Hexagonal NiCuSn2 from first principles

This crystal was modelled from AuCuSn2 (P-6m2; itself made from AuSn by substitution) by replacing Au by Ni.

Structure relaxed by PBE in the program GPAW. Relaxed separately: the machine-learned potential PET-OMat-S and PBEsol (VASP).

Computing times, on virtual CPUs of a shared server
Method | k-points | One run
PBE (GPAW) | 10×10×4 | 2.5 min on 4 CPUs
PBEsol (VASP) | 10×10×4 | not given
TPSS (VASP) | 10×10×4 | not given
PET-OMat-S | n/a | under 1 s on 1 CPU
One run is the wall time to compute the 8-atom cell from scratch, at fixed geometry with those k-points, plus any analysis of its bands, orbitals and charges, which differs between methods.

The density of states is a broadened average over interpolated bands, and can be 20% or more from the value at the Fermi level itself. The properties listed below are for a state with no moment on Ni.

Hexagonal, P-6m2 (No. 187), with a = 4.047 Å, c = 10.321 Å
Cu 2g (0, 0, 0.3717)
Sn 1e (2/3, 1/3, 0), 2h (1/3, 2/3, 0.2381), 1f (2/3, 1/3, 1/2)
Ni 2g (0, 0, 0.1228)

Formation energy (eV/atom): PBE gives −0.142, PET-OMat-S gives −0.130, PBEsol gives −0.199
Volume per atom (Å³): PBE gives 18.30, PET-OMat-S gives 18.30, PBEsol gives 17.45
Bulk modulus (GPa): PET-OMat-S gives 90
Density of states at E_F (states/eV per atom): PBE gives 0.40, PBEsol gives 0.37
Highest phonon at Γ (cm⁻¹): PET-OMat-S gives 241

It has no band gap in PBE, and the states at the Fermi level are mainly Ni d and Sn p.

At 0 K, local-orbital PBE in the program CP2K finds no imaginary vibration at the zone centre.